Trigonal Na4ZnPAs from first principles

Na4ZnPAs was derived from K4ZnPAs (R3m; itself made from K4CdP2 by substitution) by replacing K by Na.

VASP relaxed the cell in r2SCAN, with PBE PAW potentials (Na_pv, P, Zn, As), a 450 eV cutoff, Gaussian smearing of 0.02 eV. That geometry also served for the hybrid HSE06@PBE (GPAW). A copy was also relaxed with PBEsol (VASP) and the machine-learned potential MACE-MPA-0.

Computing times, on virtual CPUs of a shared server
Method | k-points | One run
r2SCAN (VASP) | 6×6×6 | not given
PBEsol (VASP) | 6×6×6 | not given
revTPSS (VASP) | 6×6×6 | not given
HSE06@PBE (GPAW) | 4×4×4 | 11 min on 2 CPUs
MACE-MPA-0 | n/a | under 1 s on 1 CPU
One run is the wall time to compute the 7-atom cell from scratch, at fixed geometry with those k-points, plus any analysis of its bands, orbitals and charges, which differs between methods.

The formation energy's elemental references include orthorhombic P.

Trigonal, R3m (No. 160, hexagonal axes), with a = 5.006 Å, c = 24.737 Å
P 3a (0, 0, 0.5901)
Na 3a (0, 0, 0.8970), 3a (0, 0, 0.7066), 3a (0, 0, 0.2900), 3a (0, 0, 0.1051)
Zn 3a (0, 0, 0.5016)
As 3a (0, 0, 0.4095)

At 0 K, MACE-MPA-0 finds no imaginary vibration in a supercell of 56 atoms.

Property | Method and value
Band gap (eV) | r2SCAN gives 1.18, HSE06@PBE gives 1.33, PBEsol gives 0.68
Formation energy (eV/atom) | r2SCAN gives −0.534, PBEsol gives −0.366, MACE-MPA-0 gives −0.404
Volume per atom (Å³) | r2SCAN gives 25.57, PBEsol gives 25.52, MACE-MPA-0 gives 25.98
Bulk modulus (GPa) | MACE-MPA-0 gives 28
Harmonic-mean electron mass (m_e) | r2SCAN gives 0.213, PBEsol gives 0.175
Harmonic-mean hole mass (m_e) | r2SCAN gives 0.81, PBEsol gives 0.71

In r2SCAN the gap is indirect; the valence edge is mainly As p and P p; the conduction edge is mainly Na s, P s and As s. Local-orbital revPBE+D3(BJ) in the program CP2K has no result, as it failed a test of convergence.